Trigonal Pt4Ge4Te3S from first principles

Pt4Ge4Te3S was modelled from PtGeTe (P213) by replacing 25% of the Te by S in an ordered pattern.

Our DFT code relaxed the cell in r2SCAN, with our DFT code's soft PAW datasets, plane waves to 500 eV, Gaussian smearing of 0.02 eV. That geometry also served for G0W0@r2SCAN (VASP). A copy was also relaxed with PBEsol (our DFT code).

Computing times, on virtual CPUs of a shared Intel Xeon server
Method | k-points | One run
r2SCAN (our DFT code) | 4×4×4 | 62 s on 1 CPU
PBEsol (our DFT code) | 4×4×4 | 43 s on 1 CPU
r2SCAN+SOC (our DFT code) | 4×4×4 | 2 min on 2 CPUs
HSE06 (VASP) | 2×2×2 | not given
G0W0@r2SCAN (VASP) | 3×3×3 | not given
evGW@r2SCAN (VASP) | 2×2×2 | not given
One run is the wall time to compute the 12-atom cell from scratch, at fixed geometry with those k-points, plus any analysis of its bands, orbitals and charges, which differs between methods.

The G0W0@r2SCAN k-mesh misses a band edge, which was reached by a step of 0.16 eV along the r2SCAN bands. Spin-orbit coupling is left out of the properties listed below, though the crystal holds Pt and Te. The formation energy's elemental references include the S8 molecule.

The crystal is trigonal (R3). Its primitive cell in POSCAR format:
Pt4Ge4Te3S
1.0
6.2136 0.0298 0.0298
0.0298 6.2136 0.0298
0.0298 0.0298 6.2136
Ge S Te Pt
4 1 3 4
Direct
0.6084 0.6084 0.6084
0.8791 0.377 0.1255
0.1255 0.8791 0.377
0.377 0.1255 0.8791
0.3842 0.3842 0.3842
0.1221 0.6223 0.8776
0.8776 0.1221 0.6223
0.6223 0.8776 0.1221
0.0145 0.0145 0.0145
0.4841 0.9936 0.5116
0.5116 0.4841 0.9936
0.9936 0.5116 0.4841

At 0 K, r2SCAN finds no imaginary vibration at the zone centre. Its r2SCAN energy of mixing from PtGeTe and PtGeS in the P213 structure is +46 meV/atom.

Property | r2SCAN | G0W0@r2SCAN | PBEsol
Band gap (eV) | 0.15 | 0.59 | 0.03
Formation energy (eV/atom) | −0.482 | n/a | −0.485
Volume per atom (Å³) | 19.99 | n/a | 19.58
Bulk modulus (GPa) | n/a | n/a | 130

evGW@r2SCAN tends to overestimate gaps. The self-consistent evGW@r2SCAN in the program VASP gives a band gap of 0.64 eV.